Relaxed structures: W6ZnSiSe6

A uniaxial stress strained W6ZnSiSe6 along [0001]. Positive strain is tensile. Indices refer to the conventional cell of the ordered crystal (P-6). The atoms and the rest of the lattice relaxed, so that the only stress is the imposed one.

W6ZnSiSe6 (P-6), unstable to distortion according to a learned potential, relaxed in PBE (GPAW):
{"group": "P-6", "cell": {"a": 8.285, "c": 4.596}, "sites": [["Se", "3j", 0.0404, 0.7828, 0], ["Se", "3k", 0.4485, 0.0769, 0.5], ["Si", "1e", "2/3", "1/3", 0], ["W", "3j", 0.1208, 0.5167, 0], ["W", "3k", 0.1829, 0.7271, 0.5], ["Zn", "1b", 0, 0, 0.5]]}

W6ZnSiSe6 (P-6), +0.75% uniaxial strain along [0001], relaxed in PBE (GPAW):
{"group": "P-6", "cell": {"a": 8.264, "c": 4.63}, "sites": [["Se", "3j", 0.0416, 0.7844, 0], ["Se", "3k", 0.4496, 0.0772, 0.5], ["Si", "1e", "2/3", "1/3", 0], ["W", "3j", 0.1202, 0.5169, 0], ["W", "3k", 0.1832, 0.7279, 0.5], ["Zn", "1b", 0, 0, 0.5]]}

W6ZnSiSe6 (P-6), +1.5% uniaxial strain along [0001], relaxed in PBE (GPAW):
{"group": "P-6", "cell": {"a": 8.247, "c": 4.665}, "sites": [["Se", "3j", 0.0429, 0.786, 0], ["Se", "3k", 0.4509, 0.0775, 0.5], ["Si", "1e", "2/3", "1/3", 0], ["W", "3j", 0.1196, 0.5173, 0], ["W", "3k", 0.1835, 0.7288, 0.5], ["Zn", "1b", 0, 0, 0.5]]}

W6ZnSiSe6 (P-6), +2.25% uniaxial strain along [0001], relaxed in PBE (GPAW):
{"group": "P-6", "cell": {"a": 8.231, "c": 4.699}, "sites": [["Se", "3j", 0.0441, 0.7875, 0], ["Se", "3k", 0.4521, 0.0777, 0.5], ["Si", "1e", "2/3", "1/3", 0], ["W", "3j", 0.1192, 0.5176, 0], ["W", "3k", 0.1839, 0.7296, 0.5], ["Zn", "1b", 0, 0, 0.5]]}

W6ZnSiSe6 (P-6), +2.25% uniaxial strain along [0001], other dimensions held, relaxed in PBE (GPAW):
{"group": "P-6", "cell": {"a": 8.284, "c": 4.699}, "sites": [["Se", "3j", 0.048, 0.7899, 0], ["Se", "3k", 0.455, 0.0763, 0.5], ["Si", "1e", "2/3", "1/3", 0], ["W", "3j", 0.1204, 0.5198, 0], ["W", "3k", 0.1861, 0.7308, 0.5], ["Zn", "1b", 0, 0, 0.5]]}
